Relaxed structures: Ga2Al2N3P

A uniaxial stress strained Ga2Al2N3P along [1-100]. Positive strain is tensile. Indices refer to the conventional cell of the ordered crystal (P3m1). The atoms and the rest of the lattice relaxed, so that the only stress is the imposed one.

Ga2Al2N3P (P3m1), relaxed in PBEsol:
{"group": "P3m1", "cell": {"a": 3.288, "c": 10.956}, "sites": [["Al", "1b", "1/3", "2/3", 0.0111], ["Al", "1b", "1/3", "2/3", 0.4646], ["Ga", "1c", "2/3", "1/3", 0.2387], ["Ga", "1c", "2/3", "1/3", 0.7853], ["N", "1b", "1/3", "2/3", 0.1851], ["N", "1c", "2/3", "1/3", 0.4192], ["N", "1c", "2/3", "1/3", 0.9644], ["P", "1b", "1/3", "2/3", 0.6816]]}

Ga2Al2N3P (P3m1), relaxed in r2SCAN:
{"group": "P3m1", "cell": {"a": 3.296, "c": 10.918}, "sites": [["Al", "1b", "1/3", "2/3", 0.0108], ["Al", "1b", "1/3", "2/3", 0.4655], ["Ga", "1c", "2/3", "1/3", 0.2387], ["Ga", "1c", "2/3", "1/3", 0.7839], ["N", "1b", "1/3", "2/3", 0.1848], ["N", "1c", "2/3", "1/3", 0.4194], ["N", "1c", "2/3", "1/3", 0.9641], ["P", "1b", "1/3", "2/3", 0.6827]]}

Ga2Al2N3P (P3m1), +0.8% uniaxial strain along [1-100], relaxed in PBEsol:
{"group": "Cm", "cell": {"a": 5.741, "b": 3.282, "c": 10.932, "beta": 90.05}, "sites": [["Al", "2a", 0.1663, 0.5, 0.0109], ["Al", "2a", 0.167, 0.5, 0.4645], ["Ga", "2a", 0.3336, 0, 0.2385], ["Ga", "2a", 0.3339, 0, 0.7849], ["N", "2a", 0.1658, 0.5, 0.1853], ["N", "2a", 0.3338, 0, 0.9645], ["N", "2a", 0.3345, 0, 0.4194], ["P", "2a", 0.165, 0.5, 0.682]]}

Ga2Al2N3P (P3m1), +0.8% uniaxial strain along [1-100], relaxed in r2SCAN:
{"group": "Cm", "cell": {"a": 5.754, "b": 3.288, "c": 10.903, "beta": 90.04}, "sites": [["Al", "2a", 0.1664, 0.5, 0.0107], ["Al", "2a", 0.1671, 0.5, 0.4653], ["Ga", "2a", 0.3336, 0, 0.2385], ["Ga", "2a", 0.3339, 0, 0.7838], ["N", "2a", 0.1658, 0.5, 0.185], ["N", "2a", 0.3338, 0, 0.9643], ["N", "2a", 0.3344, 0, 0.4195], ["P", "2a", 0.1651, 0.5, 0.6829]]}

Ga2Al2N3P (P3m1), +1.6% uniaxial strain along [1-100], relaxed in PBEsol:
{"group": "Cm", "cell": {"a": 5.787, "b": 3.275, "c": 10.91, "beta": 90.09}, "sites": [["Al", "2a", 0.166, 0.5, 0.0108], ["Al", "2a", 0.1675, 0.5, 0.4644], ["Ga", "2a", 0.3339, 0, 0.2384], ["Ga", "2a", 0.3344, 0, 0.7846], ["N", "2a", 0.165, 0.5, 0.1855], ["N", "2a", 0.3342, 0, 0.9646], ["N", "2a", 0.3356, 0, 0.4195], ["P", "2a", 0.1635, 0.5, 0.6823]]}

Ga2Al2N3P (P3m1), +1.6% uniaxial strain along [1-100], relaxed in r2SCAN:
{"group": "Cm", "cell": {"a": 5.8, "b": 3.28, "c": 10.887, "beta": 90.07}, "sites": [["Al", "2a", 0.1661, 0.5, 0.0106], ["Al", "2a", 0.1674, 0.5, 0.4652], ["Ga", "2a", 0.3338, 0, 0.2384], ["Ga", "2a", 0.3346, 0, 0.7836], ["N", "2a", 0.1649, 0.5, 0.1852], ["N", "2a", 0.3342, 0, 0.9644], ["N", "2a", 0.3354, 0, 0.4196], ["P", "2a", 0.1636, 0.5, 0.6831]]}

Ga2Al2N3P (P3m1), +2.4% uniaxial strain along [1-100], relaxed in PBEsol:
{"group": "Cm", "cell": {"a": 5.832, "b": 3.269, "c": 10.887, "beta": 90.13}, "sites": [["Al", "2a", 0.1657, 0.5, 0.0106], ["Al", "2a", 0.1679, 0.5, 0.4643], ["Ga", "2a", 0.3341, 0, 0.2382], ["Ga", "2a", 0.3349, 0, 0.7843], ["N", "2a", 0.1642, 0.5, 0.1857], ["N", "2a", 0.3346, 0, 0.9648], ["N", "2a", 0.3366, 0, 0.4196], ["P", "2a", 0.1621, 0.5, 0.6826]]}

Ga2Al2N3P (P3m1), +2.4% uniaxial strain along [1-100], relaxed in r2SCAN:
{"group": "Cm", "cell": {"a": 5.846, "b": 3.273, "c": 10.871, "beta": 90.1}, "sites": [["Al", "2a", 0.166, 0.5, 0.0106], ["Al", "2a", 0.1678, 0.5, 0.4649], ["Ga", "2a", 0.3339, 0, 0.2382], ["Ga", "2a", 0.335, 0, 0.7834], ["N", "2a", 0.1642, 0.5, 0.1853], ["N", "2a", 0.3346, 0, 0.9646], ["N", "2a", 0.3363, 0, 0.4197], ["P", "2a", 0.1622, 0.5, 0.6833]]}

Ga2Al2N3P (P3m1), +2.4% uniaxial strain along [1-100], other dimensions held, relaxed in PBEsol:
{"group": "Cm", "cell": {"a": 5.832, "b": 3.288, "c": 10.956, "beta": 90.0}, "sites": [["Al", "2a", 0.1661, 0.5, 0.9892], ["Al", "2a", 0.1672, 0.5, 0.5356], ["Ga", "2a", 0.3337, 0, 0.7617], ["Ga", "2a", 0.3348, 0, 0.2156], ["N", "2a", 0.1647, 0.5, 0.8146], ["N", "2a", 0.3345, 0, 0.0355], ["N", "2a", 0.3355, 0, 0.5806], ["P", "2a", 0.1634, 0.5, 0.3172]]}

Ga2Al2N3P (P3m1), +2.4% uniaxial strain along [1-100], other dimensions held, relaxed in r2SCAN:
{"group": "Cm", "cell": {"a": 5.846, "b": 3.296, "c": 10.918, "beta": 90.0}, "sites": [["Al", "2a", 0.1663, 0.5, 0.9893], ["Al", "2a", 0.1673, 0.5, 0.5349], ["Ga", "2a", 0.3336, 0, 0.7617], ["Ga", "2a", 0.3348, 0, 0.2167], ["N", "2a", 0.1648, 0.5, 0.8148], ["N", "2a", 0.3344, 0, 0.0356], ["N", "2a", 0.3353, 0, 0.5805], ["P", "2a", 0.1635, 0.5, 0.3164]]}
